Relaxed structures: Ta2Pt3S2Se8

In Ta2Pt3S2Se8, one Ta atom in 4 was replaced by Nb, Sb or Bi. All runs used one cell of 30 atoms, in which the atoms and the lattice relaxed.

Ta2Pt3S2Se8 (P-1), relaxed in r2SCAN+D3(BJ):
{"group": "P-1", "cell": {"a": 3.583, "b": 8.366, "c": 11.264, "alpha": 105.66, "beta": 99.15, "gamma": 90.0}, "sites": [["Pt", "1e", 0.5, 0.5, 0], ["Pt", "2i", 0.0985, 0.2937, 0.1971], ["S", "2i", 0.394, 0.5122, 0.7879], ["Se", "2i", 0.0151, 0.7149, 0.0302], ["Se", "2i", 0.1742, 0.8457, 0.3483], ["Se", "2i", 0.2136, 0.3104, 0.4269], ["Se", "2i", 0.4129, 0.9207, 0.8256], ["Ta", "2i", 0.2938, 0.9227, 0.5881]]}

Ta2Pt3S2Se8 (P-1), relaxed in rVV10:
{"group": "P-1", "cell": {"a": 3.651, "b": 8.427, "c": 11.442, "alpha": 106.98, "beta": 99.16, "gamma": 90.02}, "sites": [["Pt", "1e", 0.5, 0.5, 0], ["Pt", "2i", 0.0981, 0.2913, 0.1968], ["S", "2i", 0.3937, 0.5113, 0.7871], ["Se", "2i", 0.0164, 0.7199, 0.0326], ["Se", "2i", 0.1723, 0.8404, 0.3453], ["Se", "2i", 0.2146, 0.3116, 0.4292], ["Se", "2i", 0.4135, 0.9272, 0.8263], ["Ta", "2i", 0.2939, 0.9245, 0.5869]]}

Ta2Pt3S2Se8 (P-1), relaxed in HSE06+D3(BJ):
{"group": "P-1", "cell": {"a": 3.536, "b": 8.135, "c": 10.995, "alpha": 71.18, "beta": 80.76, "gamma": 89.98}, "sites": [["Pt", "1e", 0.5, 0.5, 0], ["Pt", "2i", 0.0987, 0.2918, 0.8026], ["S", "2i", 0.3918, 0.5075, 0.2167], ["Se", "2i", 0.017, 0.723, 0.9656], ["Se", "2i", 0.1696, 0.8331, 0.6607], ["Se", "2i", 0.2163, 0.317, 0.5666], ["Se", "2i", 0.4149, 0.93, 0.1698], ["Ta", "2i", 0.2943, 0.9244, 0.4131]]}

Nb substituting for Ta in Ta2Pt3S2Se8 (P-1), 1 in 4, relaxed in r2SCAN+D3(BJ):
30
Lattice="0.0054 7.1872 0.0021 2.3717 -0.0005 -8.0153 -11.127 -1.8052 -0.1549" pbc="T T T"
Ta -4.332 -0.094 -7.486
Se -6.994 -0.002 -7.499
Se -7.004 3.582 -7.5
Ta -4.352 3.669 -7.47
Se -1.884 3.536 -6.853
Se -1.863 0.044 -6.841
Pt -7.262 1.789 -5.793
Pt -7.252 5.383 -5.778
Se 1.368 0.002 -5.731
Se 1.352 3.597 -5.725
Se -4.75 1.787 -5.647
Se -4.736 5.385 -5.575
Pt -9.936 -0.008 -4.159
S -7.549 -0.005 -4.228
S -7.559 3.583 -4.228
Pt 1.179 5.396 -4.003
S -1.197 1.8 -3.943
S -1.211 5.395 -3.927
Se -4.03 -0.027 -2.586
Se -4.008 3.604 -2.57
Pt -1.505 -0.001 -2.381
Se -10.11 1.791 -2.438
Pt -1.491 3.6 -2.378
Se -10.126 5.384 -2.43
Se -6.809 1.797 -1.291
Se -6.968 5.378 -1.338
Ta -4.298 1.767 -0.785
Se -1.697 1.802 -0.65
Se -1.763 5.391 -0.66
Nb -4.46 5.397 -0.627

Nb substituting for Ta in Ta2Pt3S2Se8 (P-1), 1 in 4, relaxed in rVV10:
30
Lattice="0.0003 7.3096 -0.0011 2.5134 0.0012 -8.0335 -11.3008 -1.8279 -0.0096" pbc="T T T"
Se -7.005 0.001 -7.458
Se -7.01 3.654 -7.46
Ta -4.298 -0.051 -7.434
Ta -4.307 3.713 -7.429
Se -1.802 3.627 -6.753
Se -1.79 0.028 -6.745
Se 1.443 -0.001 -5.788
Se 1.434 3.657 -5.787
Pt -7.301 1.828 -5.711
Pt -7.296 5.482 -5.7
Se -4.729 1.828 -5.556
Se -4.72 5.484 -5.512
S -7.609 0.004 -4.117
S -7.613 3.652 -4.117
Pt -10.042 -0.001 -4.028
Pt 1.253 5.484 -4.018
S -1.175 1.828 -3.93
S -1.181 5.483 -3.925
Se -4.068 -0.006 -2.522
Se -4.058 3.658 -2.515
Pt -1.491 -0.001 -2.34
Se -10.222 1.828 -2.26
Pt -1.485 3.658 -2.339
Se -10.232 5.483 -2.257
Se -6.963 1.83 -1.268
Se -7.046 5.481 -1.299
Ta -4.44 1.815 -0.65
Se -1.761 1.829 -0.58
Nb -4.51 5.488 -0.581
Se -1.782 5.483 -0.582

Nb substituting for Ta in Ta2Pt3S2Se8 (P-1), 1 in 4, relaxed in HSE06+D3(BJ):
30
Lattice="0.01 7.1056 0.0013 2.5165 0.0017 -7.7155 -10.8588 -1.792 0.1318" pbc="T T T"
Ta -4.021 -0.117 -7.059
Se -6.662 -0.008 -7.061
Se -6.673 3.536 -7.066
Ta -4.036 3.644 -7.046
Se -1.58 0.038 -6.396
Se -1.603 3.495 -6.406
Se 1.451 0.002 -5.569
Se 1.438 3.562 -5.562
Pt -6.939 1.764 -5.376
Pt -6.926 5.316 -5.357
Se -4.447 1.764 -5.242
Se -4.429 5.319 -5.151
Pt 1.253 5.338 -3.851
S -7.225 -0.006 -3.822
S -1.107 1.782 -3.762
S -7.234 3.533 -3.821
Pt -9.595 -0.014 -3.722
S -1.122 5.336 -3.748
Se -3.932 -0.036 -2.418
Se -3.894 3.561 -2.396
Pt -1.422 0.003 -2.214
Pt -1.395 3.562 -2.21
Se -9.774 1.765 -2.012
Se -9.801 5.32 -2.002
Se -6.662 1.772 -1.153
Se -6.831 5.314 -1.209
Ta -4.179 1.734 -0.628
Se -1.601 1.787 -0.492
Nb -4.355 5.33 -0.472
Se -1.683 5.332 -0.512

Sb substituting for Ta in Ta2Pt3S2Se8 (P-1), 1 in 4, relaxed in r2SCAN+D3(BJ):
30
Lattice="-0.0147 7.3722 0.0031 2.3513 -0.0087 -7.9805 -11.3069 -1.8209 -0.2501" pbc="T T T"
Se -7.316 0.07 -7.62
Se -7.183 3.706 -7.581
Ta -4.549 3.455 -7.482
Ta -4.826 -0.199 -7.203
Se -2.239 0.103 -6.861
Se -2.117 3.611 -6.814
Pt -7.498 1.893 -5.881
Pt -7.431 5.588 -5.915
Se 1.384 0.035 -5.738
Se 1.318 3.731 -5.735
Se -4.997 1.798 -5.546
Se -4.917 5.375 -5.52
S -7.735 3.75 -4.371
S -7.756 0.05 -4.345
Pt -10.113 3.751 -4.281
Pt 1.177 1.878 -4.043
S -1.212 1.879 -3.93
S -1.185 5.572 -3.933
Se -3.963 0.151 -2.628
Se -10.274 1.895 -2.598
Se -3.974 3.588 -2.611
Se -10.259 5.599 -2.586
Pt -1.448 0.06 -2.388
Pt -1.456 3.705 -2.388
Se -7.012 1.675 -1.312
Se -6.923 5.481 -1.145
Sb -4.171 5.584 -0.857
Ta -4.577 1.91 -0.692
Se -1.806 1.875 -0.697
Se -1.497 5.566 -0.714

Sb substituting for Ta in Ta2Pt3S2Se8 (P-1), 1 in 4, relaxed in rVV10:
30
Lattice="-0.019 7.5269 0.0018 2.5147 -0.0086 -7.9884 -11.4601 -1.853 -0.0638" pbc="T T T"
Se -7.298 0.081 -7.527
Se -7.18 3.777 -7.487
Ta -4.519 3.621 -7.419
Ta -4.745 -0.144 -7.134
Se -2.127 0.129 -6.728
Se -2.058 3.642 -6.677
Se 1.465 0.029 -5.78
Pt -7.527 1.932 -5.752
Se 1.38 3.799 -5.775
Pt -7.448 5.709 -5.783
Se -4.974 1.862 -5.457
Se -4.863 5.523 -5.425
S -7.782 0.061 -4.187
S -7.767 3.823 -4.212
Pt -10.187 3.83 -4.097
Pt 1.261 1.908 -4.04
S -1.169 1.905 -3.899
S -1.15 5.678 -3.904
Se -3.995 0.161 -2.57
Se -3.99 3.634 -2.558
Se -10.337 1.934 -2.371
Se -10.331 5.713 -2.357
Pt -1.417 0.051 -2.327
Pt -1.42 3.771 -2.329
Se -7.073 1.755 -1.25
Se -7.088 5.615 -1.112
Sb -4.227 5.679 -0.784
Ta -4.608 1.922 -0.597
Se -1.802 1.908 -0.597
Se -1.488 5.673 -0.619

Sb substituting for Ta in Ta2Pt3S2Se8 (P-1), 1 in 4, relaxed in HSE06+D3(BJ):
30
Lattice="-0.0214 7.3028 0.0058 2.4645 -0.0137 -7.6721 -11.051 -1.7933 -0.0057" pbc="T T T"
Se -7.038 0.086 -7.23
Se -6.898 3.682 -7.184
Ta -4.276 3.432 -7.075
Ta -4.554 -0.191 -6.817
Se -2.009 0.093 -6.4
Se -1.89 3.558 -6.342
Se 1.424 0.032 -5.577
Se 1.349 3.692 -5.571
Pt -7.232 1.885 -5.508
Pt -7.159 5.543 -5.54
Se -4.76 1.796 -5.167
Se -4.664 5.335 -5.139
S -7.47 0.049 -3.993
S -7.451 3.722 -4.01
Pt 1.227 1.855 -3.891
Pt -9.81 3.724 -3.885
S -1.141 1.855 -3.737
S -1.118 5.519 -3.734
Se -3.847 0.146 -2.444
Se -3.863 3.553 -2.43
Pt -1.357 0.053 -2.207
Se -9.959 1.885 -2.214
Pt -1.371 3.667 -2.211
Se -9.941 5.55 -2.199
Se -6.861 1.685 -1.218
Se -6.785 5.458 -1.055
Sb -4.06 5.525 -0.686
Se -1.414 5.507 -0.55
Ta -4.462 1.889 -0.529
Se -1.725 1.855 -0.535

Bi substituting for Ta in Ta2Pt3S2Se8 (P-1), 1 in 4, relaxed in r2SCAN+D3(BJ):
30
Lattice="-0.0187 7.4047 0.0015 2.3507 -0.0079 -7.9117 -11.4245 -1.8225 -0.2913" pbc="T T T"
Se -7.413 0.078 -7.598
Se -7.272 3.716 -7.555
Ta -4.622 3.553 -7.498
Ta -4.893 -0.157 -7.205
Se -2.353 0.174 -6.753
Se -2.239 3.542 -6.68
Pt -7.624 1.902 -5.875
Pt -7.539 5.611 -5.902
Se 1.394 0.024 -5.686
Se 1.3 3.738 -5.683
Se -5.143 1.834 -5.569
Se -5.019 5.422 -5.529
S -7.851 3.759 -4.37
Pt -10.24 0.052 -4.287
S -7.868 0.054 -4.345
Pt -10.227 3.766 -4.275
S -1.2 1.872 -3.892
S -1.178 5.588 -3.892
Se -3.964 0.194 -2.667
Se -3.962 3.57 -2.663
Se -10.386 1.899 -2.599
Se -10.381 5.621 -2.584
Pt -1.448 0.052 -2.356
Pt -1.449 3.709 -2.361
Se -7.035 1.702 -1.349
Se -7.104 5.525 -1.227
Bi -4.217 5.605 -0.828
Ta -4.595 1.933 -0.737
Se -1.832 1.875 -0.674
Se -1.455 5.577 -0.679

Bi substituting for Ta in Ta2Pt3S2Se8 (P-1), 1 in 4, relaxed in rVV10:
30
Lattice="-0.0021 7.5497 0.0007 2.5373 -0.0016 -7.9375 -11.5396 -1.8842 -0.0555" pbc="T T T"
Se -7.283 0.034 -7.437
Se -7.235 3.747 -7.422
Ta -4.637 -0.011 -7.275
Ta -4.598 3.777 -7.318
Se -2.129 0.189 -6.605
Se -2.119 3.58 -6.592
Se 1.458 -0.004 -5.728
Pt -7.584 1.891 -5.702
Se 1.391 3.782 -5.725
Pt -7.514 5.667 -5.717
Se -5.042 1.892 -5.468
Se -4.913 5.655 -5.448
S -7.839 0.014 -4.154
Pt -10.255 -0.001 -4.053
S -7.833 3.769 -4.15
Pt -10.253 3.784 -4.04
S -1.145 1.883 -3.856
S -1.132 5.667 -3.863
Se -3.988 0.18 -2.598
Se -3.978 3.598 -2.597
Pt -1.409 0.023 -2.293
Se -10.393 1.881 -2.32
Pt -1.405 3.752 -2.296
Se -10.392 5.677 -2.307
Se -7.084 1.876 -1.265
Se -7.218 5.667 -1.189
Bi -4.255 5.663 -0.734
Ta -4.588 1.891 -0.641
Se -1.801 1.888 -0.566
Se -1.434 5.662 -0.583

Bi substituting for Ta in Ta2Pt3S2Se8 (P-1), 1 in 4, relaxed in HSE06+D3(BJ):
30
Lattice="-0.0269 7.3356 0.0051 2.4568 -0.0141 -7.6215 -11.1381 -1.7923 -0.0437" pbc="T T T"
Se -7.113 0.095 -7.218
Se -6.964 3.694 -7.172
Ta -4.323 3.508 -7.099
Ta -4.607 -0.173 -6.832
Se -2.108 0.162 -6.314
Se -1.983 3.495 -6.224
Se 1.426 0.021 -5.537
Pt -7.336 1.897 -5.514
Se 1.322 3.699 -5.53
Pt -7.244 5.569 -5.54
Se -4.882 1.836 -5.21
Se -4.745 5.383 -5.148
S -7.557 0.055 -4.004
S -7.542 3.735 -4.021
Pt 1.229 1.852 -3.855
Pt -9.899 3.742 -3.886
S -1.133 1.847 -3.699
S -1.117 5.537 -3.697
Se -3.85 0.193 -2.483
Se -3.847 3.536 -2.486
Pt -1.359 0.044 -2.177
Se -10.037 1.893 -2.223
Pt -1.363 3.672 -2.186
Se -10.038 5.574 -2.203
Se -6.881 1.716 -1.257
Se -6.964 5.51 -1.126
Bi -4.111 5.547 -0.66
Ta -4.477 1.924 -0.565
Se -1.74 1.855 -0.517
Se -1.38 5.517 -0.519
